Relaxed structures: RuGe

In RuGe, one Ge atom in 16 was replaced by In or Sb. All runs used one cell of 32 atoms, in which the atoms and the lattice relaxed.

In substituting for Ge in RuGe (P213), 1 in 16, relaxed in LDA (GPAW):
{"group": "R3", "cell": {"a": 13.572, "c": 8.395}, "sites": [["Ge", "9b", 0.0247, 0.8873, 0.3866], ["Ge", "9b", 0.0255, 0.387, 0.3899], ["Ge", "9b", 0.0304, 0.8103, 0.7201], ["Ge", "9b", 0.1658, 0.8324, 0.1706], ["Ge", "9b", 0.1931, 0.7209, 0.7227], ["In", "3a", 0, 0, 0.8421], ["Ru", "3a", 0, 0, 0.1485], ["Ru", "9b", 0.0417, 0.7077, 0.9568], ["Ru", "9b", 0.0431, 0.2085, 0.9598], ["Ru", "9b", 0.1318, 0.0034, 0.6143], ["Ru", "9b", 0.1625, 0.4543, 0.9568], ["Ru", "9b", 0.1654, 0.8319, 0.4588]]}

Sb substituting for Ge in RuGe (P213), 1 in 16, relaxed in LDA (GPAW):
{"group": "R3", "cell": {"a": 13.608, "c": 8.374}, "sites": [["Ge", "9b", 0.001, 0.4998, 0.8363], ["Ge", "9b", 0.0249, 0.8868, 0.3864], ["Ge", "9b", 0.0258, 0.3867, 0.3898], ["Ge", "9b", 0.0306, 0.8059, 0.716], ["Ge", "9b", 0.1915, 0.7222, 0.7268], ["Ru", "3a", 0, 0, 0.1424], ["Ru", "9b", 0.0413, 0.2064, 0.9578], ["Ru", "9b", 0.0447, 0.7101, 0.9559], ["Ru", "9b", 0.1289, 0.0012, 0.6184], ["Ru", "9b", 0.1618, 0.4554, 0.9592], ["Ru", "9b", 0.1652, 0.8309, 0.4591], ["Sb", "3a", 0, 0, 0.8401]]}
